Monoclinic Sr3MnSi2O8 from first principles

The starting structure is that of Ca3MgSi2O8 (C2/c), with Mg replaced by Mn, and Ca replaced by Sr.

Method
VASP relaxed the atoms and the lattice in PBE+U, with PBE PAW potentials (O, Si, Mn_pv, Sr_sv), a 520 eV cutoff, Gaussian smearing of 0.05 eV, U = 3.9 eV on Mn d and 5×5×2 k-points along the computed cell's own vectors. r2SCAN was run once at that geometry, with no U, from the same starting spins. The spins are collinear and spin–orbit coupling is left out, so no moment has an orbital part. An atom's moment is the part within a sphere round it, so the atoms' moments needn't add up to the cell's. In a test, such moments on V to Ni lay typically 0.2 to 0.4 μB from measured ordered moments. In a test, a search of spin orders like the one below ended with antiparallel spins for three in four known antiferromagnets, and with parallel ones for seven in eight ferromagnets.

Computing times, on virtual CPUs of a shared server
Method | k-points | Work | Runs | Total CPU time
PBE+U (VASP) | 5×5×2 | 1 cell of 28 atoms, relaxed | 3 | 90 min
r2SCAN (VASP) | 5×5×2 | 1 cell of 28 atoms, fixed geometry | 1 | 68 min
A total includes any relaxation, mostly from another method's geometry, and further runs for band edges, spin states, other properties or references, whose cells and meshes can differ.

The PBE+U formation energy is against the pure elements, each relaxed by the same method but with no U on Mn. It includes the fitted corrections of Wang et al. (2021) that the Materials Project uses: −0.687 eV for each O and −1.668 eV for each Mn. In a test on known compounds, such values lay typically 0.05 eV per atom from measured enthalpies, and over 0.18 in one case of ten. It doesn't show whether the crystal is stable against other compounds.

Structure
The crystal is monoclinic, C2/c (No. 15), with a = 9.733 Å, b = 5.572 Å, c = 14.132 Å, β = 91.2°. These and the sites are of the conventional cell, and the computed one has 28 atoms.

Element | Site | Position | Spin moment in PBE+U (μB) | Spin moment in r2SCAN (μB)
O | 8f | 0.4253, 0.2746, 0.1223 | 0.02 | 0.03
O | 8f | 0.1916, 0.0385, 0.0811 | 0.02 | 0.03
O | 8f | 0.0707, 0.3096, 0.4234 | 0.02 | 0.03
O | 8f | 0.1700, 0.4203, 0.2561 | 0.00 | 0.00
Si | 8f | 0.3432, 0.0176, 0.1363 | 0.01 | 0.01
Mn | 4a | 0, 0, 0 | 4.62 | 4.56
Sr | 8f | 0.3263, 0.0191, 0.4097 | 0.00 | 0.00
Sr | 4e | 0, 0.0667, 1/4 | 0.00 | 0.00

Results
Net spin moment of the 28-atom cell: PBE+U gives 10.00 μB, r2SCAN gives 9.98 μB
Formation energy: PBE+U gives −3.221 eV/atom
Volume: PBE+U gives 13.68 Å³ per atom

In PBE+U the state given has parallel spins, and a gap at the computed k-points. Its spins started with sizes of 5 μB on Mn. The crystal was first relaxed from a start with parallel spins, and one other pattern of signs was then tried at that geometry. The first state is the one given. The other had antiparallel spins that cancel, and lay within 1 meV per atom of Mn of it, above or below. So small a difference leaves the true order open. The relaxation kept the symmetry of the atoms and their starting spins. Any distortions of under 0.02 Å were then averaged out.